Relaxed structures: Hf3ZrN

One point defect at a time was put into Hf3ZrN: Zr vacancy; Hf vacancy; Zr-on-Hf antisite. The perfect cell has 35 atoms. Its lattice was held, and the atoms relaxed.

A neutral Zr vacancy in Hf3ZrN (Pm-3m), 35-atom cell, relaxed in r2SCAN:
{"group": "R-3", "cell": {"a": 16.878, "c": 7.813}, "sites": [["Hf", "9e", 0, 0.5, 0], ["Hf", "18f", 0.0241, 0.9039, 0.3378], ["Hf", "18f", 0.0242, 0.4052, 0.3333], ["Hf", "18f", 0.0721, 0.216, 0], ["N", "3b", 0, 0, 0.5], ["N", "18f", 0.0468, 0.8124, 0.1638], ["Zr", "18f", 0.0474, 0.8081, 0.6634]]}

A neutral Zr vacancy in Hf3ZrN (Pm-3m), 35-atom cell, relaxed in PBEsol:
{"group": "R-3", "cell": {"a": 16.72, "c": 7.74}, "sites": [["Hf", "9e", 0, 0.5, 0], ["Hf", "18f", 0.0241, 0.9043, 0.3364], ["Hf", "18f", 0.0241, 0.4051, 0.3333], ["Hf", "18f", 0.0718, 0.2153, 0.9999], ["N", "3b", 0, 0, 0.5], ["N", "18f", 0.0471, 0.8116, 0.1647], ["Zr", "18f", 0.0476, 0.8083, 0.6638]]}

A neutral Hf vacancy in Hf3ZrN (Pm-3m), 35-atom cell, relaxed in r2SCAN:
34
Lattice="4.5107 -4.5107 -4.5107 -4.5107 0 -9.0215 0 9.0215 -4.5107" pbc="T T T"
Hf 0.015 2.25 -15.793
Zr 0.003 -0.018 -13.523
Hf -2.221 2.243 -13.531
Zr -0.003 4.528 -13.541
Hf -2.263 6.78 -13.537
Hf -2.26 -0.007 -11.264
Hf 2.239 -0.015 -11.276
N -2.264 2.256 -11.278
Hf -0.015 2.261 -11.272
N 2.223 2.256 -11.278
Hf -2.255 4.511 -11.277
Hf 2.233 4.524 -11.27
N -2.247 6.765 -11.275
Hf 2.249 -2.255 -9.031
Zr 0.004 0.01 -9.01
Hf -2.248 2.242 -9.016
Hf 2.255 2.255 -9.021
Zr -0.009 4.513 -9.003
Hf -2.29 6.778 -9.023
N 2.255 -2.255 -6.766
Hf -0.002 -2.239 -6.761
Hf -2.251 0.007 -6.779
Hf 2.278 -0.013 -6.773
Hf 0.058 2.24 -6.779
N -2.178 2.26 -6.76
N 2.288 2.255 -6.765
Hf 2.272 4.526 -6.767
Hf -0.058 6.781 -6.753
N 2.178 6.761 -6.772
Hf 2.262 -2.256 -4.502
Zr 0 0 -4.511
Zr 0.009 4.508 -4.529
Zr -0.004 9.012 -4.523
Hf 0.002 2.239 -2.26

A neutral Hf vacancy in Hf3ZrN (Pm-3m), 35-atom cell, relaxed in PBEsol:
34
Lattice="4.4687 -4.4687 -4.4687 -4.4687 0 -8.9373 0 8.9373 -4.4687" pbc="T T T"
Hf 0.017 2.226 -15.667
Zr 0.003 -0.005 -13.408
Hf -2.182 2.226 -13.407
Zr -0.003 4.474 -13.404
Hf -2.212 6.713 -13.423
Hf -2.221 -0.014 -11.165
Hf 2.192 -0.021 -11.165
N -2.243 2.234 -11.17
N 2.205 2.233 -11.171
Hf -2.234 4.469 -11.172
Hf 2.211 4.479 -11.165
N -2.225 6.703 -11.173
Hf -0.017 2.242 -11.145
Hf 2.197 -2.233 -8.951
Zr -0.006 0.023 -8.908
Hf -2.257 2.224 -8.92
Hf 2.234 2.234 -8.937
Zr -0.015 4.47 -8.911
Hf -2.286 6.711 -8.937
Hf -0.002 -2.216 -6.677
N 2.234 -2.234 -6.703
Hf -2.248 0.014 -6.71
Hf 2.257 -0.01 -6.71
N -2.197 2.238 -6.694
Hf 0.047 2.233 -6.704
N 2.263 2.236 -6.704
Hf 2.277 4.49 -6.709
Hf -0.047 6.704 -6.702
N 2.197 6.699 -6.712
Hf 2.272 -2.236 -4.455
Zr 0 0 -4.469
Zr 0.015 4.467 -4.495
Zr 0.006 8.915 -4.498
Hf 0.002 2.216 -2.26

A neutral Zr-on-Hf antisite in Hf3ZrN (Pm-3m), 35-atom cell, relaxed in r2SCAN:
35
Lattice="4.5107 -4.5107 -4.5107 -4.5107 0 -9.0215 0 9.0215 -4.5107" pbc="T T T"
Hf 0 2.265 -15.78
Zr 0 -0.001 -13.531
Zr 0 4.512 -13.534
Hf -2.27 6.768 -13.53
Zr 0 -2.255 -11.277
Hf -2.269 0 -11.275
Hf 0 2.245 -11.284
N -2.256 2.255 -11.277
N 2.25 2.255 -11.278
Hf -2.255 4.511 -11.277
Hf 2.252 4.511 -11.278
N -2.255 6.766 -11.277
Hf 2.273 -2.256 -9.021
Zr 0.005 -0.005 -9.026
Hf -2.241 2.253 -9.023
Hf 2.255 2.255 -9.021
Zr 0 4.51 -9.028
Hf -2.25 6.767 -9.024
Hf 0.001 -2.256 -6.782
N 2.255 -2.255 -6.766
Hf -2.242 0 -6.768
Hf 2.258 -0.001 -6.765
N -2.226 2.255 -6.767
Hf 0.011 2.251 -6.769
N 2.261 2.256 -6.765
Hf -2.239 4.51 -6.769
Hf 2.239 4.512 -6.764
Hf -0.011 6.77 -6.763
N 2.226 6.767 -6.765
Zr 4.505 -4.506 -4.506
Hf 2.238 -2.255 -4.511
Zr 0 0 -4.511
Hf 2.25 2.255 -4.508
Zr 0 4.511 -4.504
Hf -0.001 2.256 -2.24

A neutral Zr-on-Hf antisite in Hf3ZrN (Pm-3m), 35-atom cell, relaxed in PBEsol:
35
Lattice="4.4687 -4.4687 -4.4687 -4.4687 0 -8.9373 0 8.9373 -4.4687" pbc="T T T"
Hf 0 2.243 -15.633
Zr 0 0 -13.405
Zr 0 4.469 -13.406
Hf -2.248 6.705 -13.405
Zr 0 -2.234 -11.172
Hf -2.246 0 -11.17
N -2.235 2.234 -11.171
Hf 0 2.226 -11.179
N 2.229 2.234 -11.172
Hf -2.234 4.469 -11.172
Hf 2.231 4.469 -11.172
N -2.234 6.703 -11.172
Hf 2.251 -2.235 -8.937
Zr 0.004 -0.003 -8.941
Hf -2.221 2.233 -8.938
Hf 2.234 2.234 -8.937
Zr 0 4.468 -8.942
Zr 4.464 4.472 -8.933
Hf -2.229 6.704 -8.939
Hf 0.001 -2.234 -6.717
N 2.234 -2.234 -6.703
Hf -2.222 0 -6.705
Hf 2.238 0 -6.702
N -2.21 2.234 -6.704
Hf 0.01 2.23 -6.707
N 2.239 2.235 -6.702
Hf -2.219 4.468 -6.705
Hf 2.219 4.47 -6.701
Hf -0.01 6.707 -6.699
N 2.21 6.704 -6.702
Hf 2.217 -2.234 -4.469
Zr 0 0 -4.469
Hf 2.229 2.233 -4.467
Zr 0 4.469 -4.464
Hf -0.001 2.234 -2.22
